Relaxed structures: K2NaBP2

In K2NaBP2, one K atom in 12 (6-fold site) was replaced by Rb, Sr or Ba. All runs used one cell of 36 atoms, in which the atoms and the lattice relaxed.

K2NaBP2 (C2/m), relaxed in r2SCAN+D3(BJ):
{"group": "C2/m", "cell": {"a": 12.353, "b": 4.946, "c": 11.989, "beta": 120.38}, "sites": [["B", "2a", 0, 0, 0], ["B", "2c", 0, 0, 0.5], ["K", "4i", 0.0159, 0.5, 0.1775], ["K", "4i", 0.1767, 0.5, 0.5914], ["Na", "4i", 0.2023, 0, 0.8673], ["P", "4i", 0.0322, 0, 0.3719], ["P", "4i", 0.1658, 0, 0.0901]]}

K2NaBP2 (C2/m), relaxed in r2SCANh:
{"group": "C2/m", "cell": {"a": 12.531, "b": 4.981, "c": 12.084, "beta": 120.56}, "sites": [["B", "2a", 0, 0, 0], ["B", "2c", 0, 0, 0.5], ["K", "4i", 0.016, 0.5, 0.1778], ["K", "4i", 0.1765, 0.5, 0.5915], ["Na", "4i", 0.2031, 0, 0.8675], ["P", "4i", 0.0309, 0, 0.3724], ["P", "4i", 0.1638, 0, 0.088]]}

K2NaBP2 (C2/m), relaxed in HSE06:
{"group": "C2/m", "cell": {"a": 12.629, "b": 4.996, "c": 12.097, "beta": 120.74}, "sites": [["B", "2a", 0, 0, 0], ["B", "2c", 0, 0, 0.5], ["K", "4i", 0.0172, 0.5, 0.1789], ["K", "4i", 0.1766, 0.5, 0.5911], ["Na", "4i", 0.2034, 0, 0.8675], ["P", "4i", 0.0312, 0, 0.3728], ["P", "4i", 0.163, 0, 0.0875]]}

Rb substituting for K (6-fold site) in K2NaBP2 (C2/m), 1 in 12, relaxed in r2SCAN:
36
Lattice="6.2776 -7.4788 0.0333 -6.2776 -7.4788 -0.0333 6.1603 0 -10.4429" pbc="T T T"
B 6.178 -9.972 -10.436
B 6.178 -4.986 -10.436
P 1.379 -7.479 -9.625
P 7.68 -9.986 -9.498
P 7.68 -4.971 -9.498
Na 2.801 -9.956 -9.086
Na 2.801 -5.001 -9.086
Na 9.054 -7.479 -9.049
K 5.244 -12.465 -8.605
K 5.293 -7.479 -8.58
K 5.244 -2.492 -8.605
P 4.252 -9.985 -6.556
P -2.087 -7.479 -6.605
P 4.252 -4.973 -6.556
K 7.707 -9.972 -6.153
Rb 1.395 -7.479 -6.212
K 7.707 -4.986 -6.153
B 3.105 -10.003 -5.203
B 9.322 -7.479 -5.187
B 3.105 -4.954 -5.203
K -1.552 -9.957 -4.276
K 4.721 -7.479 -4.253
K -1.552 -5 -4.276
P 1.947 -10.017 -3.86
P 1.947 -4.94 -3.86
P 8.173 -7.479 -3.838
K 0.88 -12.477 -1.854
K 0.88 -2.48 -1.854
K 0.947 -7.479 -1.836
Na 3.371 -10 -1.352
Na -2.892 -7.479 -1.423
Na 3.371 -4.958 -1.352
P -1.487 -9.958 -0.925
P 4.721 -7.479 -0.907
P -1.487 -5 -0.925
B 6.243 -7.479 -0.004

Rb substituting for K (6-fold site) in K2NaBP2 (C2/m), 1 in 12, relaxed in PBEsol:
36
Lattice="6.2337 -7.4161 0.0489 -6.2337 -7.4161 -0.0489 6.0906 0 -10.3151" pbc="T T T"
B 6.109 -9.888 -10.307
B 6.109 -4.944 -10.307
P 1.343 -7.416 -9.491
P 7.601 -9.902 -9.346
P 7.601 -4.93 -9.346
Na 2.772 -9.872 -8.976
Na 2.772 -4.96 -8.976
Na 8.984 -7.416 -8.921
K 5.209 -12.36 -8.492
K 5.256 -7.416 -8.469
K 5.209 -2.472 -8.492
P 4.238 -9.897 -6.478
P -2.046 -7.416 -6.539
P 4.238 -4.935 -6.478
K 7.64 -9.887 -6.054
Rb 1.379 -7.416 -6.13
K 7.64 -4.945 -6.054
B 3.066 -9.918 -5.14
B 9.247 -7.416 -5.107
B 3.066 -4.914 -5.14
K -1.551 -9.877 -4.248
K 4.676 -7.416 -4.208
K -1.551 -4.956 -4.248
P 1.884 -9.933 -3.811
P 8.07 -7.416 -3.776
P 1.884 -4.899 -3.811
K 0.847 -12.374 -1.836
K 0.913 -7.416 -1.821
K 0.847 -2.458 -1.836
Na -2.889 -7.416 -1.424
Na 3.327 -9.916 -1.334
Na 3.327 -4.916 -1.334
P -1.478 -9.874 -0.948
P 4.683 -7.416 -0.915
P -1.478 -4.958 -0.948
B 6.196 -7.416 0.011

Rb substituting for K (6-fold site) in K2NaBP2 (C2/m), 1 in 12, relaxed in r2SCAN+D3(BJ):
36
Lattice="6.1851 -7.4269 0.0316 -6.1851 -7.4269 -0.0316 6.072 0 -10.3751" pbc="T T T"
B 6.091 -9.903 -10.368
B 6.091 -4.951 -10.368
P 1.37 -7.427 -9.545
P 7.58 -9.92 -9.416
P 7.58 -4.934 -9.416
Na 2.769 -9.885 -9.024
Na 8.925 -7.427 -8.992
Na 2.769 -4.969 -9.024
K 5.165 -12.381 -8.55
K 5.165 -2.473 -8.55
K 5.216 -7.427 -8.525
P -2.045 -7.427 -6.568
P 4.208 -9.916 -6.518
P 4.208 -4.938 -6.518
Rb 1.374 -7.427 -6.169
K 7.588 -9.903 -6.112
K 7.588 -4.951 -6.112
B 3.061 -9.936 -5.168
B 9.181 -7.427 -5.154
B 3.061 -4.918 -5.168
K -1.516 -9.885 -4.249
K 4.659 -7.427 -4.228
K -1.516 -4.969 -4.249
P 1.902 -9.949 -3.829
P 8.034 -7.427 -3.808
P 1.902 -4.905 -3.829
K 0.87 -12.391 -1.839
K 0.939 -7.427 -1.824
K 0.87 -2.462 -1.839
Na -2.854 -7.427 -1.417
Na 3.315 -9.933 -1.345
Na 3.315 -4.921 -1.345
P -1.474 -9.887 -0.938
P 4.637 -7.427 -0.923
P -1.474 -4.967 -0.938
B 6.147 -7.427 -0.007

Rb substituting for K (6-fold site) in K2NaBP2 (C2/m), 1 in 12, relaxed in r2SCANh:
36
Lattice="6.2752 -7.4788 0.0336 -6.2752 -7.4788 -0.0336 6.1574 0 -10.4317" pbc="T T T"
B 6.175 -9.972 -10.424
B 6.175 -4.986 -10.424
P 1.377 -7.479 -9.617
P 7.676 -9.986 -9.491
P 7.676 -4.972 -9.491
Na 2.796 -9.957 -9.077
Na 2.796 -5.001 -9.077
Na 9.047 -7.479 -9.039
K 5.238 -12.465 -8.594
K 5.286 -7.479 -8.57
K 5.238 -2.492 -8.594
P -2.087 -7.479 -6.598
P 4.247 -9.984 -6.549
P 4.247 -4.973 -6.549
Rb 1.393 -7.479 -6.205
K 7.703 -9.972 -6.147
K 7.703 -4.986 -6.147
B 3.102 -10.003 -5.198
B 9.319 -7.479 -5.181
B 3.102 -4.955 -5.198
K -1.55 -9.958 -4.271
K -1.55 -5 -4.271
K 4.721 -7.479 -4.248
P 1.948 -10.017 -3.855
P 1.948 -4.941 -3.855
P 8.172 -7.479 -3.834
K 0.883 -12.477 -1.853
K 0.883 -2.48 -1.853
K 0.949 -7.479 -1.836
Na 3.373 -9.999 -1.351
Na -2.888 -7.479 -1.421
Na 3.373 -4.959 -1.351
P -1.486 -9.958 -0.921
P 4.721 -7.479 -0.903
P -1.486 -5 -0.921
B 6.242 -7.479 -0.003

Rb substituting for K (6-fold site) in K2NaBP2 (C2/m), 1 in 12, relaxed in HSE06:
36
Lattice="6.3239 -7.501 0.0356 -6.3239 -7.501 -0.0356 6.2019 0 -10.42" pbc="T T T"
B 6.219 -10.001 -10.413
B 6.219 -5.001 -10.413
P 1.38 -7.501 -9.612
P 7.725 -10.014 -9.485
P 7.725 -4.988 -9.485
Na 2.81 -9.988 -9.068
Na 2.81 -5.014 -9.068
Na 9.113 -7.501 -9.026
K 5.285 -12.501 -8.573
K 5.285 -2.501 -8.573
K 5.331 -7.501 -8.549
P -2.097 -7.501 -6.586
P 4.278 -10.011 -6.538
P 4.278 -4.991 -6.538
Rb 1.401 -7.501 -6.195
K 7.757 -10.001 -6.134
K 7.757 -5 -6.134
B 3.123 -10.031 -5.192
B 9.393 -7.501 -5.174
B 3.123 -4.971 -5.192
K -1.563 -9.99 -4.271
K -1.563 -5.012 -4.271
K 4.763 -7.501 -4.247
P 1.96 -10.046 -3.856
P 1.96 -4.956 -3.856
P 8.235 -7.501 -3.835
K 0.883 -12.514 -1.863
K 0.883 -2.488 -1.863
K 0.945 -7.501 -1.845
Na -2.909 -7.501 -1.42
Na 3.402 -10.027 -1.348
Na 3.402 -4.975 -1.348
P -1.493 -9.988 -0.915
P 4.765 -7.501 -0.895
P -1.493 -5.014 -0.915
B 6.292 -7.501 -0.001

Sr substituting for K (6-fold site) in K2NaBP2 (C2/m), 1 in 12, spin-polarized, relaxed in r2SCAN:
36
Lattice="6.2416 -7.4368 -0.0145 -6.2416 -7.4368 0.0145 6.2024 0 -10.3697" pbc="T T T"
B 0.028 -7.437 -10.259
P 7.694 -9.871 -9.478
P 7.694 -5.002 -9.478
P 1.502 -7.437 -9.26
Na 2.833 -9.957 -9.004
Na 9.168 -7.437 -8.971
Na 2.833 -4.917 -9.004
K 5.3 -12.346 -8.573
K 5.291 -7.437 -8.6
K 5.3 -2.528 -8.573
P 4.221 -9.791 -6.494
P -1.707 -7.437 -6.457
P 4.221 -5.083 -6.494
K 7.701 -9.935 -6.162
K 7.701 -4.939 -6.162
Sr 1.57 -7.437 -6.099
B 3.027 -9.832 -5.186
B -2.966 -7.437 -5.195
B 3.027 -5.042 -5.186
K -1.549 -9.986 -4.223
K 4.892 -7.437 -4.2
K -1.549 -4.888 -4.223
P 8.269 -7.437 -3.962
P 1.779 -9.789 -3.922
P 1.779 -5.085 -3.922
K 0.923 -12.366 -1.802
K 0.763 -7.437 -1.809
K 0.923 -2.508 -1.802
Na 3.318 -9.84 -1.42
Na 3.318 -5.033 -1.42
Na -2.915 -7.437 -1.326
P -1.556 -9.962 -0.919
P 4.845 -7.437 -0.912
P -1.556 -4.912 -0.919
B -0.033 -9.911 -0.013
B -0.033 -4.963 -0.013

Sr substituting for K (6-fold site) in K2NaBP2 (C2/m), 1 in 12, spin-polarized, relaxed in PBEsol:
36
Lattice="6.2197 -7.3898 0.0051 -6.2197 -7.3898 -0.0051 6.1483 0 -10.2396" pbc="T T T"
B 0.024 -7.39 -10.139
P 7.632 -9.794 -9.338
P 7.632 -4.986 -9.338
P 1.489 -7.39 -9.121
Na 2.793 -9.91 -8.895
Na 2.793 -4.87 -8.895
Na 9.124 -7.39 -8.824
K 5.287 -12.266 -8.457
K 5.245 -7.39 -8.487
K 5.287 -2.514 -8.457
P 4.209 -9.724 -6.413
P -1.665 -7.39 -6.39
P 4.209 -5.055 -6.413
K 7.646 -9.879 -6.062
K 7.646 -4.901 -6.062
Sr 1.525 -7.39 -6.027
B -2.959 -7.39 -5.156
B 2.993 -9.754 -5.122
B 2.993 -5.026 -5.122
K -1.565 -9.928 -4.196
K -1.565 -4.851 -4.196
K 4.869 -7.39 -4.146
P 1.725 -9.717 -3.872
P 8.207 -7.39 -3.902
P 1.725 -5.063 -3.872
K 0.896 -12.278 -1.792
K 0.721 -7.39 -1.792
K 0.896 -2.502 -1.792
Na 3.302 -9.765 -1.4
Na 3.302 -5.014 -1.4
Na -2.926 -7.39 -1.323
P -1.558 -9.902 -0.937
P 4.853 -7.39 -0.894
P -1.558 -4.878 -0.937
B -0.038 -9.84 -0.017
B -0.038 -4.939 -0.017

Sr substituting for K (6-fold site) in K2NaBP2 (C2/m), 1 in 12, spin-polarized, relaxed in r2SCAN+D3(BJ):
36
Lattice="6.1533 -7.3813 -0.0153 -6.1533 -7.3813 0.0153 6.1161 0 -10.3042" pbc="T T T"
B 0.026 -7.381 -10.198
P 7.599 -9.799 -9.401
P 7.599 -4.964 -9.401
P 1.492 -7.381 -9.194
Na 2.8 -9.881 -8.945
Na 9.045 -7.381 -8.911
Na 2.8 -4.881 -8.945
K 5.216 -12.253 -8.519
K 5.221 -7.381 -8.549
K 5.216 -2.509 -8.519
P 4.183 -9.721 -6.459
P 4.183 -5.041 -6.459
P -1.677 -7.381 -6.424
K 7.587 -9.857 -6.122
Sr 1.551 -7.381 -6.056
K 7.587 -4.905 -6.122
B 2.993 -9.768 -5.15
B -2.929 -7.381 -5.16
B 2.993 -4.995 -5.15
K -1.529 -9.909 -4.195
K 4.822 -7.381 -4.173
K -1.529 -4.853 -4.195
P 1.746 -9.721 -3.889
P 8.136 -7.381 -3.926
P 1.746 -5.042 -3.889
K 0.916 -12.277 -1.794
K 0.759 -7.381 -1.793
K 0.916 -2.485 -1.794
Na 3.264 -9.769 -1.414
Na 3.264 -4.993 -1.414
Na -2.879 -7.381 -1.317
P -1.543 -9.889 -0.93
P 4.76 -7.381 -0.924
P -1.543 -4.874 -0.93
B -0.031 -9.841 -0.013
B -0.031 -4.921 -0.013

Sr substituting for K (6-fold site) in K2NaBP2 (C2/m), 1 in 12, spin-polarized, relaxed in r2SCANh:
36
Lattice="6.2271 -7.4338 -0.0108 -6.2271 -7.4338 0.0108 6.1818 0 -10.3847" pbc="T T T"
B 0.003 -7.434 -10.291
P 7.668 -9.88 -9.488
P 7.668 -4.988 -9.488
P 1.474 -7.434 -9.3
Na 2.82 -9.937 -9.019
Na 9.127 -7.434 -8.988
Na 2.82 -4.931 -9.019
K 5.271 -12.337 -8.555
K 5.298 -7.434 -8.59
K 5.271 -2.531 -8.555
P 4.188 -9.775 -6.509
P -1.741 -7.434 -6.497
P 4.188 -5.092 -6.509
K 7.67 -9.939 -6.161
K 7.67 -4.929 -6.161
Sr 1.631 -7.434 -6.082
B 3.022 -9.853 -5.175
B -2.983 -7.434 -5.226
B 3.022 -5.015 -5.175
K -1.527 -9.955 -4.242
K 4.877 -7.434 -4.214
K -1.527 -4.912 -4.242
P 8.247 -7.434 -3.964
P 1.783 -9.782 -3.906
P 1.783 -5.086 -3.906
K 0.924 -12.362 -1.834
K 0.776 -7.434 -1.814
K 0.924 -2.505 -1.834
Na 3.307 -9.844 -1.422
Na 3.307 -5.023 -1.422
Na -2.892 -7.434 -1.343
P -1.546 -9.962 -0.92
P 4.814 -7.434 -0.918
P -1.546 -4.906 -0.92
B -0.031 -9.922 -0.01
B -0.031 -4.946 -0.01

Sr substituting for K (6-fold site) in K2NaBP2 (C2/m), 1 in 12, spin-polarized, relaxed in HSE06:
36
Lattice="6.2845 -7.4625 -0.0066 -6.2845 -7.4625 0.0066 6.2318 0 -10.3714" pbc="T T T"
B 0.021 -7.463 -10.27
P 7.72 -9.897 -9.486
P 7.72 -5.028 -9.486
P 1.494 -7.463 -9.275
Na 2.823 -9.993 -9.006
Na 9.213 -7.463 -8.971
Na 2.823 -4.932 -9.006
K 5.325 -7.463 -8.573
K 5.338 -12.384 -8.544
K 5.338 -2.541 -8.544
P 4.222 -9.815 -6.496
P -1.74 -7.463 -6.475
P 4.222 -5.11 -6.496
K 7.738 -9.98 -6.151
K 7.738 -4.945 -6.151
Sr 1.581 -7.463 -6.1
B 3.03 -9.86 -5.186
B -2.992 -7.463 -5.209
B 3.03 -5.065 -5.186
K -1.547 -10.018 -4.24
K 4.934 -7.463 -4.21
K -1.547 -4.907 -4.24
P 8.33 -7.463 -3.959
P 1.795 -9.817 -3.912
P 1.795 -5.108 -3.912
K 0.921 -12.401 -1.83
K 0.76 -7.463 -1.831
K 0.921 -2.524 -1.83
Na 3.349 -9.87 -1.409
Na 3.349 -5.055 -1.409
Na -2.92 -7.463 -1.336
P -1.56 -10.002 -0.914
P 4.893 -7.463 -0.899
P -1.56 -4.923 -0.914
B -0.037 -9.942 -0.014
B -0.037 -4.983 -0.014

Ba substituting for K (6-fold site) in K2NaBP2 (C2/m), 1 in 12, spin-polarized, relaxed in r2SCAN:
36
Lattice="6.2458 -7.4493 0.0217 -6.2458 -7.4493 -0.0217 6.148 0 -10.4621" pbc="T T T"
B 6.151 -9.948 -10.452
B 6.151 -4.95 -10.452
P 1.361 -7.449 -9.558
P 7.657 -9.942 -9.519
P 7.657 -4.956 -9.519
Na 2.796 -9.904 -9.116
Na 9.062 -7.449 -9.07
Na 2.796 -4.994 -9.116
K 5.202 -12.366 -8.628
K 5.323 -7.449 -8.621
K 5.202 -2.533 -8.628
P 4.166 -9.832 -6.567
P -1.921 -7.449 -6.628
P 4.166 -5.067 -6.567
K 7.673 -9.953 -6.179
Ba 1.613 -7.449 -6.154
K 7.673 -4.946 -6.179
B -3.105 -7.449 -5.302
B 3.058 -9.953 -5.179
B 3.058 -4.945 -5.179
K -1.525 -9.914 -4.27
K -1.525 -4.985 -4.27
K 4.836 -7.449 -4.242
P 1.845 -9.891 -3.88
P 8.218 -7.449 -3.923
P 1.845 -5.007 -3.88
K 0.889 -12.419 -1.852
K 0.889 -2.479 -1.852
K 0.871 -7.449 -1.818
Na 3.312 -9.931 -1.391
Na -2.866 -7.449 -1.407
Na 3.312 -4.968 -1.391
P -1.504 -9.954 -0.918
P 4.71 -7.449 -0.942
P -1.504 -4.944 -0.918
B 6.196 -7.449 0.013

Ba substituting for K (6-fold site) in K2NaBP2 (C2/m), 1 in 12, spin-polarized, relaxed in PBEsol:
36
Lattice="6.2101 -7.3916 0.0336 -6.2101 -7.3916 -0.0336 6.0925 0 -10.3188" pbc="T T T"
B 6.088 -9.869 -10.315
B 6.088 -4.914 -10.315
B 6.086 0 -10.306
P 7.587 -9.847 -9.361
P 1.379 -7.392 -9.384
P 7.587 -4.937 -9.361
Na 2.769 -9.857 -9
Na 2.769 -4.926 -9
Na 9.018 -7.392 -8.905
K 5.193 -12.272 -8.514
K 5.256 -7.392 -8.531
K 5.193 -2.512 -8.514
P 4.147 -9.739 -6.475
P -1.823 -7.392 -6.527
P 4.147 -5.044 -6.475
K 7.609 -9.872 -6.078
Ba 1.57 -7.392 -6.084
K 7.609 -4.911 -6.078
B -3.059 -7.392 -5.241
B 3.009 -9.858 -5.11
B 3.009 -4.925 -5.11
K -1.544 -9.863 -4.231
K 4.807 -7.392 -4.18
K -1.544 -4.92 -4.231
P 8.143 -7.392 -3.876
P 1.77 -9.803 -3.831
P 1.77 -4.98 -3.831
K 0.871 -12.321 -1.818
K 0.817 -7.392 -1.788
K 0.871 -2.463 -1.818
Na 3.281 -9.833 -1.37
Na -2.865 -7.392 -1.408
Na 3.281 -4.95 -1.37
P -1.506 -9.888 -0.945
P 4.718 -7.392 -0.921
P -1.506 -4.895 -0.945

Ba substituting for K (6-fold site) in K2NaBP2 (C2/m), 1 in 12, spin-polarized, relaxed in r2SCAN+D3(BJ):
36
Lattice="6.1538 -7.3957 0.0205 -6.1538 -7.3957 -0.0205 6.0593 0 -10.396" pbc="T T T"
B 6.068 -9.877 -10.386
B 6.068 -4.914 -10.386
P 1.348 -7.396 -9.487
P 7.56 -9.873 -9.437
P 7.56 -4.918 -9.437
Na 2.764 -9.831 -9.058
Na 2.764 -4.961 -9.058
Na 8.937 -7.396 -9.011
K 5.121 -12.276 -8.576
K 5.249 -7.396 -8.571
K 5.121 -2.515 -8.576
P -1.878 -7.396 -6.589
P 4.125 -9.766 -6.532
P 4.125 -5.025 -6.532
K 7.551 -9.881 -6.136
Ba 1.58 -7.396 -6.119
K 7.551 -4.91 -6.136
B -3.058 -7.396 -5.264
B 3.017 -9.884 -5.147
B 3.017 -4.908 -5.147
K -1.503 -9.847 -4.241
K 4.761 -7.396 -4.217
K -1.503 -4.944 -4.241
P 8.084 -7.396 -3.89
P 1.807 -9.821 -3.849
P 1.807 -4.97 -3.849
K 0.877 -12.335 -1.841
K 0.872 -7.396 -1.799
K 0.877 -2.457 -1.841
Na 3.257 -9.865 -1.381
Na -2.828 -7.396 -1.399
Na 3.257 -4.926 -1.381
P 4.621 -7.396 -0.958
P -1.487 -9.88 -0.931
P -1.487 -4.911 -0.931
B 6.097 -7.396 0.007

Ba substituting for K (6-fold site) in K2NaBP2 (C2/m), 1 in 12, spin-polarized, relaxed in r2SCANh:
36
Lattice="6.2443 -7.4475 0.0244 -6.2443 -7.4475 -0.0244 6.1419 0 -10.4551" pbc="T T T"
B 6.146 -9.946 -10.444
B 6.146 -4.949 -10.444
P 1.345 -7.447 -9.556
P 7.649 -9.942 -9.514
P 7.649 -4.953 -9.514
Na 2.787 -9.897 -9.11
Na 9.052 -7.447 -9.069
Na 2.787 -4.998 -9.11
K 5.192 -12.362 -8.618
K 5.324 -7.447 -8.609
K 5.192 -2.533 -8.618
P 4.159 -9.828 -6.563
P -1.934 -7.447 -6.634
P 4.159 -5.067 -6.563
K 7.671 -9.95 -6.173
K 7.671 -4.945 -6.173
Ba 1.618 -7.447 -6.147
B -3.108 -7.447 -5.304
B 3.056 -9.954 -5.175
B 3.056 -4.941 -5.175
K -1.523 -9.906 -4.268
K -1.523 -4.989 -4.268
K 4.834 -7.447 -4.239
P 1.847 -9.891 -3.876
P 8.22 -7.447 -3.916
P 1.847 -5.004 -3.876
K 0.889 -12.417 -1.854
K 0.889 -2.478 -1.854
K 0.875 -7.447 -1.819
Na 3.314 -9.931 -1.388
Na -2.864 -7.447 -1.403
Na 3.314 -4.964 -1.388
P -1.502 -9.952 -0.913
P 4.706 -7.447 -0.943
P -1.502 -4.943 -0.913
B 6.188 -7.447 0.012

Ba substituting for K (6-fold site) in K2NaBP2 (C2/m), 1 in 12, spin-polarized, relaxed in HSE06:
36
Lattice="6.2942 -7.4693 0.0248 -6.2942 -7.4693 -0.0248 6.1904 0 -10.4401" pbc="T T T"
B 6.19 -9.977 -10.427
B 6.19 -4.961 -10.427
P 7.701 -9.971 -9.505
P 1.344 -7.469 -9.543
P 7.701 -4.968 -9.505
Na 2.802 -9.923 -9.097
Na 9.123 -7.469 -9.057
Na 2.802 -5.016 -9.097
K 5.245 -12.395 -8.591
K 5.373 -7.469 -8.585
K 5.245 -2.544 -8.591
P -1.934 -7.469 -6.623
P 4.185 -9.848 -6.544
P 4.185 -5.091 -6.544
K 7.73 -9.982 -6.162
K 7.73 -4.957 -6.162
Ba 1.654 -7.469 -6.133
B -3.125 -7.469 -5.306
B 3.075 -9.981 -5.162
B 3.075 -4.957 -5.162
K -1.528 -9.928 -4.266
K -1.528 -5.011 -4.266
K 4.899 -7.469 -4.24
P 1.851 -9.915 -3.876
P 8.292 -7.469 -3.925
P 1.851 -5.023 -3.876
K 0.887 -12.45 -1.86
K 0.887 -2.489 -1.86
K 0.86 -7.469 -1.83
Na 3.341 -9.955 -1.389
Na -2.884 -7.469 -1.399
Na 3.341 -4.984 -1.389
P -1.513 -9.985 -0.904
P 4.751 -7.469 -0.944
P -1.513 -4.953 -0.904
B 6.234 -7.469 0.012
